Trigonal RbAlIn2Cl6 from first principles

RbAlIn2Cl6 was built from RbScIn2Cl6 (R3) by replacing Sc by Al.

How was it computed?
Our DFT code relaxed the cell in PBEsol, with our DFT code's soft PAW datasets, plane waves to 420 eV, Gaussian smearing of 0.02 eV. That geometry also served for mBEEF (VASP). A copy was also relaxed with the hybrid HSE06 (our DFT code).

Computing times, on virtual CPUs of a shared AMD EPYC server
Method | k-points | One run
PBEsol (our DFT code) | 4×4×4 | 45 s on 1 CPU
mBEEF (VASP) | 4×4×4 | not given
DD-r2SCANH (VASP) | 2×2×2 | not given
HSE06 (our DFT code) | 2×2×2 | 48 s on 1 CPU
One run is the wall time to compute the 10-atom cell from scratch, at fixed geometry with those k-points, plus any analysis of its bands, orbitals and charges, which differs between methods. One run of DD-r2SCANH (VASP) leaves out the run for its permittivity. Semilocal runs correct the energies, forces and stresses of HSE06 (our DFT code) for a coarse k-mesh, and a single run's time leaves them out.

mBEEF is a meta-GGA that was fitted to molecules, solids and adsorption together. mBEEF typically makes a semiconductor's gap 0.5 eV too narrow. The HSE06 k-mesh is coarse, which can put its gap about 0.05 eV off.

Where are the atoms?
{"space_group": "R3 (No. 146, hexagonal axes)", "abc_angstrom": [7.511, 7.511, 18.263], "angles": [90, 90, 120], "sites": [["Cl", "9b", 0.1039, 0.3881, 0.1059], ["Cl", "9b", 0.0696, 0.6354, 0.2537], ["Al", "3a", 0, 0, 0.5089], ["Rb", "3a", 0, 0, 0.0023], ["In", "3a", 0, 0, 0.7195], ["In", "3a", 0, 0, 0.2151]]}

What is known of its stability?
At 0 K, PBEsol finds almost no stiffness against one strain.

What does the calculation predict?
Band gap (eV): PBEsol gives 3.43, HSE06 gives 4.39, mBEEF gives 3.95
Formation energy (eV/atom): PBEsol gives −1.344, HSE06 gives −1.416
Volume per atom (Å³): PBEsol gives 29.74, HSE06 gives 31.30
Mean static permittivity: PBEsol gives 13.9
Harmonic-mean electron mass (m_e): PBEsol gives 1.453, HSE06 gives 1.403

In PBEsol the gap is direct; the valence edge is mainly Cl p and In s; the conduction edge is mainly In p. The hybrid DD-r2SCANH in the program VASP disagrees on the band gap, giving 5.56 eV. PBEsol in the program VASP has no result, as it relaxes the crystal to another structure. Local-orbital WC in the program SIESTA has no result, as its relaxation didn't settle in 14 steps.